Relaxed structures: MgSc2S4

In MgSc2S4, one Sc atom in 8 was replaced by Al, In or Pb. All runs used one cell of 28 atoms, in which the atoms and the lattice relaxed.

MgSc2S4 (I41/amd), relaxed in PBEsol (VASP):
{"group": "I4_1/amd", "origin": 2, "cell": {"a": 7.487, "c": 10.577}, "sites": [["Mg", "4b", 0, 0.25, 0.375], ["S", "16h", 0, 0.0161, 0.7578], ["Sc", "8c", 0, 0, 0]]}

Al substituting for Sc in MgSc2S4 (I41/amd), 1 in 8, relaxed in PBEsol (VASP):
{"group": "P2/m", "cell": {"a": 7.457, "b": 7.455, "c": 10.513, "beta": 90.01}, "sites": [["Al", "1g", 0.5, 0, 0.5], ["Mg", "2m", 0.2536, 0, 0.1292], ["Mg", "2n", 0.2536, 0.5, 0.3792], ["S", "2m", 0.0166, 0, 0.7426], ["S", "2m", 0.4868, 0, 0.7302], ["S", "2n", 0.0151, 0.5, 0.7546], ["S", "2n", 0.4844, 0.5, 0.7576], ["S", "4o", 0.2504, 0.2642, 0.9921], ["S", "4o", 0.2614, 0.2252, 0.5053], ["Sc", "1b", 0, 0.5, 0], ["Sc", "1c", 0, 0, 0.5], ["Sc", "1e", 0.5, 0.5, 0], ["Sc", "4o", 0.2507, 0.25, 0.7488]]}

In substituting for Sc in MgSc2S4 (I41/amd), 1 in 8, relaxed in PBEsol (VASP):
{"group": "P2/m", "cell": {"a": 7.516, "b": 7.495, "c": 10.603, "beta": 90.27}, "sites": [["In", "1g", 0.5, 0, 0.5], ["Mg", "2m", 0.2504, 0, 0.1254], ["Mg", "2n", 0.2535, 0.5, 0.3741], ["S", "2m", 0.0142, 0, 0.7423], ["S", "2m", 0.48, 0, 0.7463], ["S", "2n", 0.0136, 0.5, 0.7586], ["S", "2n", 0.4814, 0.5, 0.7583], ["S", "4o", 0.2456, 0.2372, 0.5095], ["S", "4o", 0.2498, 0.2667, 0.993], ["Sc", "1b", 0, 0.5, 0], ["Sc", "1c", 0, 0, 0.5], ["Sc", "1e", 0.5, 0.5, 0], ["Sc", "4o", 0.2466, 0.251, 0.7521]]}

Pb substituting for Sc in MgSc2S4 (I41/amd), 1 in 8, relaxed in PBEsol (VASP):
{"group": "P2/m", "cell": {"a": 7.558, "b": 7.496, "c": 10.692, "beta": 90.75}, "sites": [["Mg", "2m", 0.2505, 0, 0.1234], ["Mg", "2n", 0.2552, 0.5, 0.3705], ["Pb", "1g", 0.5, 0, 0.5], ["S", "2m", 0.0096, 0, 0.7415], ["S", "2m", 0.4712, 0, 0.7591], ["S", "2n", 0.0102, 0.5, 0.7621], ["S", "2n", 0.4785, 0.5, 0.7588], ["S", "4o", 0.2326, 0.2459, 0.5133], ["S", "4o", 0.2493, 0.2681, 0.9937], ["Sc", "1b", 0, 0.5, 0], ["Sc", "1c", 0, 0, 0.5], ["Sc", "1e", 0.5, 0.5, 0], ["Sc", "4o", 0.2421, 0.2508, 0.7549]]}
